Relaxed structures: In6AlAs5Sb2

One point defect at a time was put into In6AlAs5Sb2: As vacancy (site 5 of 5); In-on-Sb antisite (next to 1 Al and 3 In). The perfect cell has 28 atoms. Its lattice was held, and the atoms relaxed.

In6AlAs5Sb2 (P1), relaxed in r2SCAN:
28
Lattice="-7.249 2.182 -0.005 0 8.7281 0 1.3089 4.364 -12.9989" pbc="T T T"
As 1.271 4.364 -12.869
As 1.271 8.728 -12.869
In 0.598 6.546 -11.503
In 0.598 10.91 -11.503
As -2.034 6.546 -11.126
As -2.034 10.91 -11.126
In -2.718 8.728 -9.785
In -2.718 13.092 -9.785
As -5.311 8.727 -9.184
As -5.311 13.091 -9.184
Al -5.784 6.545 -7.965
Al -5.784 10.909 -7.965
Sb -1.155 4.364 -7.446
Sb -1.155 8.728 -7.446
In -1.997 6.546 -5.933
In -1.997 10.91 -5.933
As -4.648 6.547 -5.777
As -4.648 10.911 -5.777
In -5.35 4.365 -4.421
In -5.35 8.729 -4.421
As -0.633 2.181 -3.667
As -0.633 6.545 -3.667
In -1.19 4.363 -2.258
In -1.19 8.727 -2.258
Sb -3.982 4.365 -1.956
Sb -3.982 8.729 -1.956
In -4.695 2.183 -0.385
In -4.695 6.547 -0.385

In6AlAs5Sb2 (P1), relaxed in PBEsol:
28
Lattice="-7.2226 2.1738 -0.0053 0 8.6951 0 1.3037 4.3475 -12.951" pbc="T T T"
As 1.267 4.347 -12.822
As 1.267 8.695 -12.822
In 0.597 6.522 -11.462
In 0.597 10.869 -11.462
As -2.025 6.521 -11.085
As -2.025 10.869 -11.085
In -2.711 8.695 -9.748
In -2.711 13.043 -9.748
As -5.293 8.693 -9.155
As -5.293 13.041 -9.155
Al -5.761 6.52 -7.94
Al -5.761 10.867 -7.94
Sb -1.152 4.347 -7.419
Sb -1.152 8.695 -7.419
In -1.992 6.522 -5.906
In -1.992 10.869 -5.906
As -4.629 6.523 -5.752
As -4.629 10.87 -5.752
In -5.333 4.349 -4.406
In -5.333 8.697 -4.406
As -0.632 2.172 -3.653
As -0.632 6.519 -3.653
In -1.185 4.346 -2.248
In -1.185 8.694 -2.248
Sb -3.967 4.349 -1.953
Sb -3.967 8.697 -1.953
In -4.678 2.176 -0.38
In -4.678 6.523 -0.38

A neutral As vacancy (site 5 of 5) in In6AlAs5Sb2 (P1), 28-atom cell, relaxed in r2SCAN:
27
Lattice="-7.249 2.182 -0.005 0 8.7281 0 1.3089 4.364 -12.9989" pbc="T T T"
As -5.922 10.886 -12.808
In 0.573 6.453 -11.544
In 0.601 10.962 -11.524
As -2.074 6.557 -11.179
As -2.015 10.96 -11.025
In -2.727 8.711 -9.764
In -2.662 4.46 -9.662
As -5.328 8.719 -9.2
As -5.29 13.138 -9.197
Al -5.784 10.958 -7.99
Al -5.701 6.555 -7.884
Sb -1.144 8.742 -7.416
Sb -1.094 4.599 -7.258
In -2.01 11.002 -6.01
As -4.376 6.586 -5.77
As -4.667 10.867 -5.786
In -1.487 6.783 -5.358
In -5.7 8.615 -4.581
In -5.262 4.411 -4.536
As -0.584 2.108 -3.763
In -1.403 8.491 -2.663
Sb -4.214 8.748 -2.103
In -1.271 3.926 -2.033
Sb -4.006 4.404 -1.959
In -4.806 2.171 -0.421
In -4.62 6.623 -0.336
As -0.208 8.676 -0.121

A neutral As vacancy (site 5 of 5) in In6AlAs5Sb2 (P1), 28-atom cell, relaxed in PBEsol:
27
Lattice="-7.2226 2.1738 -0.0053 0 8.6951 0 1.3037 4.3475 -12.951" pbc="T T T"
As -5.894 10.849 -12.772
In 0.572 6.429 -11.522
In 0.606 10.917 -11.485
As -2.064 6.526 -11.139
As -2 10.917 -10.972
In -2.727 8.672 -9.729
In -2.652 4.442 -9.615
As -5.322 8.682 -9.175
As -5.275 13.084 -9.161
Al -5.77 10.907 -7.96
Al -5.682 6.529 -7.85
Sb -1.153 8.693 -7.384
Sb -1.097 4.599 -7.211
In -2.012 10.955 -5.991
As -4.662 10.809 -5.75
As -4.343 6.562 -5.742
In -1.495 6.762 -5.302
In -5.707 8.566 -4.555
In -5.25 4.393 -4.526
As -0.586 2.099 -3.756
In -1.383 8.46 -2.642
In -1.254 3.961 -2.061
Sb -4.189 8.713 -2.108
Sb -3.993 4.399 -1.96
In -4.769 2.166 -0.43
In -4.592 6.606 -0.329
As -0.194 8.638 -0.132

A neutral In-on-Sb antisite (next to 1 Al and 3 In) in In6AlAs5Sb2 (P1), 28-atom cell, relaxed in r2SCAN:
28
Lattice="-7.249 2.182 -0.005 0 8.7281 0 1.3089 4.364 -12.9989" pbc="T T T"
As 1.27 4.361 -12.865
As 1.276 8.732 -12.833
In 0.613 6.541 -11.495
In 0.595 10.919 -11.494
As -2.024 6.551 -11.166
As -2.038 10.91 -11.131
In -2.688 8.709 -9.777
In -2.678 13.112 -9.813
As -5.305 8.742 -9.174
As -5.269 13.14 -9.209
Al -5.785 6.56 -7.96
Al -5.701 10.958 -8.023
In -1.071 8.711 -7.516
Sb -1.169 4.354 -7.428
In -2.045 6.609 -5.917
In -1.999 10.834 -5.889
As -4.687 6.521 -5.762
As -4.675 10.904 -5.793
In -5.375 4.343 -4.405
In -5.396 8.717 -4.439
As -0.666 6.523 -3.654
As -0.65 2.185 -3.623
In -1.197 4.362 -2.208
In -1.198 8.712 -2.246
Sb -3.995 8.725 -1.988
Sb -3.993 4.37 -1.948
In -4.705 2.169 -0.409
In -4.704 6.563 -0.387

A neutral In-on-Sb antisite (next to 1 Al and 3 In) in In6AlAs5Sb2 (P1), 28-atom cell, relaxed in PBEsol:
28
Lattice="-7.2226 2.1738 -0.0053 0 8.6951 0 1.3037 4.3475 -12.951" pbc="T T T"
As 1.264 4.344 -12.821
As 1.27 8.697 -12.789
In 0.614 6.515 -11.456
In 0.594 10.877 -11.455
As -2.012 6.533 -11.117
As -2.026 10.865 -11.08
In -2.66 13.064 -9.773
In -2.684 8.678 -9.732
As -5.245 13.096 -9.185
As -5.287 8.713 -9.145
Al -5.674 10.925 -8.001
Al -5.766 6.539 -7.935
In -1.058 8.676 -7.479
Sb -1.167 4.335 -7.394
In -2.044 6.582 -5.905
In -1.996 10.789 -5.875
As -4.657 10.86 -5.767
As -4.67 6.494 -5.733
In -5.358 4.322 -4.386
In -5.381 8.684 -4.422
As -0.654 2.173 -3.614
As -0.671 6.497 -3.649
In -1.194 4.344 -2.204
In -1.195 8.676 -2.241
Sb -3.982 8.694 -1.979
Sb -3.979 4.356 -1.939
In -4.687 2.163 -0.403
In -4.685 6.54 -0.38
